Relaxed structures: Na3SbSe4

Biaxial strain was applied to Na3SbSe4 in the (001) plane. Positive strain is tensile. The atoms and the rest of the lattice relaxed, so that the only stress is the imposed one.

Na3SbSe4 (I-43m), relaxed in PBE (VASP):
{"group": "I-43m", "cell": {"a": 7.554}, "sites": [["Na", "6b", 0, 0, 0.5], ["Sb", "2a", 0, 0, 0], ["Se", "8c", 0.1926, 0.1926, 0.8074]]}

Na3SbSe4 (I-43m), -2.4% biaxial strain in the (001) plane, relaxed in PBE (VASP):
{"group": "I-42m", "cell": {"a": 7.373, "c": 7.737}, "sites": [["Na", "2b", 0, 0, 0.5], ["Na", "4c", 0, 0.5, 0], ["Sb", "2a", 0, 0, 0], ["Se", "8i", 0.1972, 0.1972, 0.812]]}

Na3SbSe4 (I-43m), -1.2% biaxial strain in the (001) plane, relaxed in PBE (VASP):
{"group": "I-42m", "cell": {"a": 7.463, "c": 7.638}, "sites": [["Na", "2b", 0, 0, 0.5], ["Na", "4c", 0, 0.5, 0], ["Sb", "2a", 0, 0, 0], ["Se", "8i", 0.1948, 0.1948, 0.8095]]}

Na3SbSe4 (I-43m), +1.2% biaxial strain in the (001) plane, relaxed in PBE (VASP):
{"group": "I-42m", "cell": {"a": 7.645, "c": 7.481}, "sites": [["Na", "2b", 0, 0, 0.5], ["Na", "4c", 0, 0.5, 0], ["Sb", "2a", 0, 0, 0], ["Se", "8i", 0.1905, 0.1905, 0.8056]]}

Na3SbSe4 (I-43m), +2.4% biaxial strain in the (001) plane, relaxed in PBE (VASP):
{"group": "I-42m", "cell": {"a": 7.735, "c": 7.42}, "sites": [["Na", "2b", 0, 0, 0.5], ["Na", "4c", 0, 0.5, 0], ["Sb", "2a", 0, 0, 0], ["Se", "8i", 0.1885, 0.1885, 0.8042]]}

Na3SbSe4 (I-43m), +2.4% biaxial strain in the (001) plane, other dimensions held, relaxed in PBE (VASP):
{"group": "I-42m", "cell": {"a": 7.735, "c": 7.554}, "sites": [["Na", "2b", 0, 0, 0.5], ["Na", "4c", 0, 0.5, 0], ["Sb", "2a", 0, 0, 0], ["Se", "8i", 0.1884, 0.1884, 0.8073]]}
